Relaxed structures: WGe2

Films of WGe2 with (100) faces were cut to different thicknesses. Each has the bulk's composition, and bare surfaces. The in-plane lattice was held at the bulk's, and all atoms relaxed.

WGe2 (I4/mmm), relaxed in PBE (GPAW):
{"group": "I4/mmm", "cell": {"a": 3.342, "c": 8.288}, "sites": [["Ge", "4e", 0, 0, 0.3375], ["W", "2a", 0, 0, 0]]}

The (100) surface of WGe2 (I4/mmm), 5.0 Å film, relaxed in PBE (GPAW):
9
Lattice="8.2877 0 0 0 3.3417 0 0 0 16.3417" pbc="T T F"
Ge 1.355 1.671 6.38
Ge 6.933 1.671 6.38
W 4.144 1.671 6.979
W 0 0 8.171
Ge 2.517 0 8.171
Ge 5.771 0 8.171
W 4.144 1.671 9.363
Ge 1.355 1.671 9.962
Ge 6.933 1.671 9.962

The (100) surface of WGe2 (I4/mmm), 6.7 Å film, relaxed in PBE (GPAW):
12
Lattice="8.2877 0 0 0 3.3417 0 0 0 18.0125" pbc="T T F"
Ge 1.495 1.671 6.41
Ge 6.793 1.671 6.41
W 4.144 1.671 6.763
W 0 0 8.179
Ge 2.728 0 8.165
Ge 5.559 0 8.165
Ge 1.416 1.671 9.848
W 4.144 1.671 9.833
Ge 6.872 1.671 9.848
W 0 0 11.25
Ge 2.649 0 11.602
Ge 5.639 0 11.602

The (100) surface of WGe2 (I4/mmm), 8.4 Å film, relaxed in PBE (GPAW):
15
Lattice="8.2877 0 0 0 3.3417 0 0 0 19.6834" pbc="T T F"
Ge 1.459 1.671 6.437
Ge 6.829 1.671 6.437
W 4.144 1.671 6.821
W 0 0 8.18
Ge 2.721 0 8.155
Ge 5.567 0 8.155
Ge 1.342 1.671 9.842
W 4.144 1.671 9.842
Ge 6.946 1.671 9.842
W 0 0 11.504
Ge 2.721 0 11.528
Ge 5.567 0 11.528
W 4.144 1.671 12.862
Ge 1.459 1.671 13.247
Ge 6.829 1.671 13.247
